Relaxed structures: AlGaHfMoO8

Biaxial strain was applied to AlGaHfMoO8 in the (010) plane. Positive strain is tensile. Indices refer to the conventional cell of the ordered crystal (Cm). The atoms and the rest of the lattice relaxed, so that the only stress is the imposed one.

AlGaHfMoO8 (Cm), relaxed in vdW-DF-C09 (SIESTA):
{"group": "Cm", "cell": {"a": 12.575, "b": 3.816, "c": 6.519, "beta": 107.53}, "sites": [["Al", "2a", 0.2977, 0.5, 0.1797], ["Ga", "2a", 0.1971, 0, 0.8199], ["Hf", "2a", 0.1028, 0, 0.2326], ["Mo", "2a", 0.3947, 0.5, 0.7801], ["O", "2a", 0.0454, 0, 0.8596], ["O", "2a", 0.1357, 0, 0.5333], ["O", "2a", 0.1479, 0.5, 0.1915], ["O", "2a", 0.2464, 0.5, 0.8523], ["O", "2a", 0.266, 0, 0.1397], ["O", "2a", 0.3572, 0.5, 0.4932], ["O", "2a", 0.3747, 0, 0.7943], ["O", "2a", 0.4344, 0.5, 0.1237]]}

AlGaHfMoO8 (Cm), -2.4% biaxial strain in the (010) plane, relaxed in r2SCAN (VASP):
{"group": "Cm", "cell": {"a": 12.169, "b": 3.864, "c": 6.337, "beta": 107.49}, "sites": [["Al", "2a", 0.2952, 0.5, 0.179], ["Ga", "2a", 0.2031, 0, 0.8254], ["Hf", "2a", 0.1046, 0, 0.2329], ["Mo", "2a", 0.3937, 0.5, 0.7775], ["O", "2a", 0.0466, 0, 0.8569], ["O", "2a", 0.1374, 0, 0.537], ["O", "2a", 0.1452, 0.5, 0.1917], ["O", "2a", 0.2433, 0.5, 0.8525], ["O", "2a", 0.2681, 0, 0.1437], ["O", "2a", 0.3562, 0.5, 0.4872], ["O", "2a", 0.3736, 0, 0.7915], ["O", "2a", 0.433, 0.5, 0.1249]]}

AlGaHfMoO8 (Cm), -2.4% biaxial strain in the (010) plane, relaxed in PBEsol (VASP):
{"group": "Cm", "cell": {"a": 12.204, "b": 3.864, "c": 6.321, "beta": 107.5}, "sites": [["Al", "2a", 0.2952, 0.5, 0.1795], ["Ga", "2a", 0.2029, 0, 0.8249], ["Hf", "2a", 0.1045, 0, 0.2313], ["Mo", "2a", 0.3936, 0.5, 0.7795], ["O", "2a", 0.0464, 0, 0.8564], ["O", "2a", 0.1375, 0, 0.5367], ["O", "2a", 0.1448, 0.5, 0.1909], ["O", "2a", 0.2437, 0.5, 0.8521], ["O", "2a", 0.2678, 0, 0.1434], ["O", "2a", 0.3555, 0.5, 0.4879], ["O", "2a", 0.3748, 0, 0.7922], ["O", "2a", 0.4333, 0.5, 0.1251]]}

AlGaHfMoO8 (Cm), -2.4% biaxial strain in the (010) plane, relaxed in vdW-DF-C09 (SIESTA):
{"group": "Cm", "cell": {"a": 12.272, "b": 3.876, "c": 6.362, "beta": 107.53}, "sites": [["Al", "2a", 0.2954, 0.5, 0.1794], ["Ga", "2a", 0.2032, 0, 0.824], ["Hf", "2a", 0.1042, 0, 0.2319], ["Mo", "2a", 0.3942, 0.5, 0.7803], ["O", "2a", 0.0471, 0, 0.8578], ["O", "2a", 0.1349, 0, 0.536], ["O", "2a", 0.1442, 0.5, 0.1887], ["O", "2a", 0.2436, 0.5, 0.8513], ["O", "2a", 0.2688, 0, 0.1455], ["O", "2a", 0.3559, 0.5, 0.4882], ["O", "2a", 0.375, 0, 0.793], ["O", "2a", 0.4334, 0.5, 0.1238]]}

AlGaHfMoO8 (Cm), -1.2% biaxial strain in the (010) plane, relaxed in r2SCAN (VASP):
{"group": "Cm", "cell": {"a": 12.319, "b": 3.834, "c": 6.414, "beta": 107.49}, "sites": [["Al", "2a", 0.2963, 0.5, 0.1792], ["Ga", "2a", 0.2006, 0, 0.8234], ["Hf", "2a", 0.1039, 0, 0.2334], ["Mo", "2a", 0.394, 0.5, 0.7773], ["O", "2a", 0.0457, 0, 0.8574], ["O", "2a", 0.1377, 0, 0.5359], ["O", "2a", 0.147, 0.5, 0.193], ["O", "2a", 0.2447, 0.5, 0.853], ["O", "2a", 0.2666, 0, 0.1407], ["O", "2a", 0.3568, 0.5, 0.4896], ["O", "2a", 0.3733, 0, 0.792], ["O", "2a", 0.4335, 0.5, 0.1251]]}

AlGaHfMoO8 (Cm), -1.2% biaxial strain in the (010) plane, relaxed in PBEsol (VASP):
{"group": "Cm", "cell": {"a": 12.355, "b": 3.833, "c": 6.399, "beta": 107.5}, "sites": [["Al", "2a", 0.2964, 0.5, 0.1799], ["Ga", "2a", 0.1998, 0, 0.8228], ["Hf", "2a", 0.1038, 0, 0.2317], ["Mo", "2a", 0.3938, 0.5, 0.7794], ["O", "2a", 0.0455, 0, 0.8575], ["O", "2a", 0.1376, 0, 0.5354], ["O", "2a", 0.1469, 0.5, 0.1926], ["O", "2a", 0.2451, 0.5, 0.8526], ["O", "2a", 0.2663, 0, 0.1403], ["O", "2a", 0.3563, 0.5, 0.4903], ["O", "2a", 0.3746, 0, 0.7925], ["O", "2a", 0.4338, 0.5, 0.1251]]}

AlGaHfMoO8 (Cm), -1.2% biaxial strain in the (010) plane, relaxed in vdW-DF-C09 (SIESTA):
{"group": "Cm", "cell": {"a": 12.423, "b": 3.845, "c": 6.44, "beta": 107.53}, "sites": [["Al", "2a", 0.2967, 0.5, 0.1798], ["Ga", "2a", 0.2001, 0, 0.8221], ["Hf", "2a", 0.1036, 0, 0.2322], ["Mo", "2a", 0.3943, 0.5, 0.7802], ["O", "2a", 0.0461, 0, 0.8585], ["O", "2a", 0.1356, 0, 0.5347], ["O", "2a", 0.1462, 0.5, 0.1899], ["O", "2a", 0.2451, 0.5, 0.8521], ["O", "2a", 0.2673, 0, 0.1426], ["O", "2a", 0.3565, 0.5, 0.4906], ["O", "2a", 0.3746, 0, 0.7936], ["O", "2a", 0.4339, 0.5, 0.1237]]}

AlGaHfMoO8 (Cm), +1.2% biaxial strain in the (010) plane, relaxed in r2SCAN (VASP):
{"group": "Cm", "cell": {"a": 12.618, "b": 3.776, "c": 6.57, "beta": 107.49}, "sites": [["Al", "2a", 0.2976, 0.5, 0.1766], ["Ga", "2a", 0.1955, 0, 0.819], ["Hf", "2a", 0.1024, 0, 0.235], ["Mo", "2a", 0.395, 0.5, 0.7769], ["O", "2a", 0.0444, 0, 0.8589], ["O", "2a", 0.1371, 0, 0.5339], ["O", "2a", 0.1504, 0.5, 0.1967], ["O", "2a", 0.2469, 0.5, 0.8527], ["O", "2a", 0.2642, 0, 0.1347], ["O", "2a", 0.3583, 0.5, 0.4953], ["O", "2a", 0.3737, 0, 0.7937], ["O", "2a", 0.4345, 0.5, 0.1266]]}

AlGaHfMoO8 (Cm), +1.2% biaxial strain in the (010) plane, relaxed in PBEsol (VASP):
{"group": "Cm", "cell": {"a": 12.655, "b": 3.776, "c": 6.554, "beta": 107.5}, "sites": [["Al", "2a", 0.2979, 0.5, 0.178], ["Ga", "2a", 0.1947, 0, 0.8182], ["Hf", "2a", 0.1024, 0, 0.2332], ["Mo", "2a", 0.3949, 0.5, 0.7792], ["O", "2a", 0.0443, 0, 0.8596], ["O", "2a", 0.1366, 0, 0.5331], ["O", "2a", 0.1504, 0.5, 0.1968], ["O", "2a", 0.2475, 0.5, 0.8522], ["O", "2a", 0.2636, 0, 0.1343], ["O", "2a", 0.3579, 0.5, 0.4958], ["O", "2a", 0.3751, 0, 0.794], ["O", "2a", 0.4346, 0.5, 0.1257]]}

AlGaHfMoO8 (Cm), +1.2% biaxial strain in the (010) plane, relaxed in vdW-DF-C09 (SIESTA):
{"group": "Cm", "cell": {"a": 12.725, "b": 3.788, "c": 6.597, "beta": 107.53}, "sites": [["Al", "2a", 0.2984, 0.5, 0.1785], ["Ga", "2a", 0.1946, 0, 0.8176], ["Hf", "2a", 0.1021, 0, 0.2333], ["Mo", "2a", 0.3953, 0.5, 0.78], ["O", "2a", 0.0448, 0, 0.8604], ["O", "2a", 0.1352, 0, 0.5322], ["O", "2a", 0.1495, 0.5, 0.1936], ["O", "2a", 0.2476, 0.5, 0.8521], ["O", "2a", 0.2647, 0, 0.1368], ["O", "2a", 0.358, 0.5, 0.4961], ["O", "2a", 0.375, 0, 0.7954], ["O", "2a", 0.4348, 0.5, 0.124]]}

AlGaHfMoO8 (Cm), +2.4% biaxial strain in the (010) plane, relaxed in r2SCAN (VASP):
{"group": "Cm", "cell": {"a": 12.768, "b": 3.749, "c": 6.648, "beta": 107.49}, "sites": [["Al", "2a", 0.2976, 0.5, 0.1727], ["Ga", "2a", 0.1936, 0, 0.8164], ["Hf", "2a", 0.1016, 0, 0.236], ["Mo", "2a", 0.396, 0.5, 0.7771], ["O", "2a", 0.0441, 0, 0.8595], ["O", "2a", 0.1364, 0, 0.5328], ["O", "2a", 0.1517, 0.5, 0.1987], ["O", "2a", 0.2476, 0.5, 0.8523], ["O", "2a", 0.2632, 0, 0.1316], ["O", "2a", 0.3592, 0.5, 0.4992], ["O", "2a", 0.3741, 0, 0.7958], ["O", "2a", 0.4349, 0.5, 0.1279]]}

AlGaHfMoO8 (Cm), +2.4% biaxial strain in the (010) plane, relaxed in PBEsol (VASP):
{"group": "Cm", "cell": {"a": 12.805, "b": 3.749, "c": 6.632, "beta": 107.5}, "sites": [["Al", "2a", 0.298, 0.5, 0.1748], ["Ga", "2a", 0.1927, 0, 0.8154], ["Hf", "2a", 0.1016, 0, 0.234], ["Mo", "2a", 0.3959, 0.5, 0.7794], ["O", "2a", 0.044, 0, 0.8604], ["O", "2a", 0.1357, 0, 0.5319], ["O", "2a", 0.1518, 0.5, 0.1991], ["O", "2a", 0.2483, 0.5, 0.8516], ["O", "2a", 0.2625, 0, 0.1314], ["O", "2a", 0.3589, 0.5, 0.4996], ["O", "2a", 0.3755, 0, 0.7959], ["O", "2a", 0.435, 0.5, 0.1265]]}

AlGaHfMoO8 (Cm), +2.4% biaxial strain in the (010) plane, relaxed in vdW-DF-C09 (SIESTA):
{"group": "Cm", "cell": {"a": 12.876, "b": 3.762, "c": 6.675, "beta": 107.53}, "sites": [["Al", "2a", 0.2987, 0.5, 0.1761], ["Ga", "2a", 0.1926, 0, 0.8148], ["Hf", "2a", 0.1013, 0, 0.2341], ["Mo", "2a", 0.3961, 0.5, 0.7802], ["O", "2a", 0.0444, 0, 0.8612], ["O", "2a", 0.1344, 0, 0.5309], ["O", "2a", 0.1508, 0.5, 0.1958], ["O", "2a", 0.2485, 0.5, 0.8517], ["O", "2a", 0.2636, 0, 0.1341], ["O", "2a", 0.359, 0.5, 0.4996], ["O", "2a", 0.3753, 0, 0.7972], ["O", "2a", 0.4353, 0.5, 0.1245]]}

AlGaHfMoO8 (Cm), +2.4% biaxial strain in the (010) plane, other dimensions held, relaxed in r2SCAN (VASP):
{"group": "Cm", "cell": {"a": 12.768, "b": 3.804, "c": 6.648, "beta": 107.49}, "sites": [["Al", "2a", 0.2966, 0.5, 0.1715], ["Ga", "2a", 0.1948, 0, 0.8164], ["Hf", "2a", 0.1023, 0, 0.2351], ["Mo", "2a", 0.3954, 0.5, 0.7779], ["O", "2a", 0.0437, 0, 0.8593], ["O", "2a", 0.138, 0, 0.5326], ["O", "2a", 0.1513, 0.5, 0.1993], ["O", "2a", 0.2478, 0.5, 0.8532], ["O", "2a", 0.2621, 0, 0.13], ["O", "2a", 0.3584, 0.5, 0.5001], ["O", "2a", 0.3748, 0, 0.7956], ["O", "2a", 0.4349, 0.5, 0.129]]}

AlGaHfMoO8 (Cm), +2.4% biaxial strain in the (010) plane, other dimensions held, relaxed in PBEsol (VASP):
{"group": "Cm", "cell": {"a": 12.805, "b": 3.804, "c": 6.632, "beta": 107.5}, "sites": [["Al", "2a", 0.2969, 0.5, 0.1737], ["Ga", "2a", 0.1941, 0, 0.8153], ["Hf", "2a", 0.1022, 0, 0.2331], ["Mo", "2a", 0.3954, 0.5, 0.7802], ["O", "2a", 0.0436, 0, 0.86], ["O", "2a", 0.1375, 0, 0.5317], ["O", "2a", 0.1513, 0.5, 0.1995], ["O", "2a", 0.2484, 0.5, 0.8528], ["O", "2a", 0.2614, 0, 0.1299], ["O", "2a", 0.3579, 0.5, 0.5004], ["O", "2a", 0.3762, 0, 0.7958], ["O", "2a", 0.435, 0.5, 0.1276]]}

AlGaHfMoO8 (Cm), +2.4% biaxial strain in the (010) plane, other dimensions held, relaxed in vdW-DF-C09 (SIESTA):
{"group": "Cm", "cell": {"a": 12.876, "b": 3.816, "c": 6.675, "beta": 107.53}, "sites": [["Al", "2a", 0.2977, 0.5, 0.1754], ["Ga", "2a", 0.1939, 0, 0.8148], ["Hf", "2a", 0.1019, 0, 0.2332], ["Mo", "2a", 0.3956, 0.5, 0.781], ["O", "2a", 0.044, 0, 0.8608], ["O", "2a", 0.1362, 0, 0.5307], ["O", "2a", 0.1503, 0.5, 0.1963], ["O", "2a", 0.2485, 0.5, 0.8526], ["O", "2a", 0.2626, 0, 0.1327], ["O", "2a", 0.3579, 0.5, 0.5002], ["O", "2a", 0.3762, 0, 0.7969], ["O", "2a", 0.4352, 0.5, 0.1254]]}
